Relaxed structures: Mo3VS5Se3

In Mo3VS5Se3, every Mo atom was replaced by Ti, W or Re. Each began in the structure of Mo3VS5Se3, and the atoms and the lattice relaxed within its symmetry.

Ti3VS5Se3 (P3m1), held on the lattice of Mo3VS5Se3, spin-polarized, relaxed in PBE+D3(BJ) (GPAW):
{"group": "P3m1", "cell": {"a": 3.196, "c": 24.385}, "sites": [["S", "1a", 0, 0, 0.3151], ["S", "1a", 0, 0, 0.4409], ["S", "1a", 0, 0, 0.9428], ["S", "1c", "2/3", "1/3", 0.0603], ["S", "1c", "2/3", "1/3", 0.5571], ["Se", "1a", 0, 0, 0.8102], ["Se", "1c", "2/3", "1/3", 0.1932], ["Se", "1c", "2/3", "1/3", 0.6839], ["Ti", "1a", 0, 0, 0.121], ["Ti", "1c", "2/3", "1/3", 0.378], ["Ti", "1c", "2/3", "1/3", 0.8822], ["V", "1a", 0, 0, 0.6153]]}
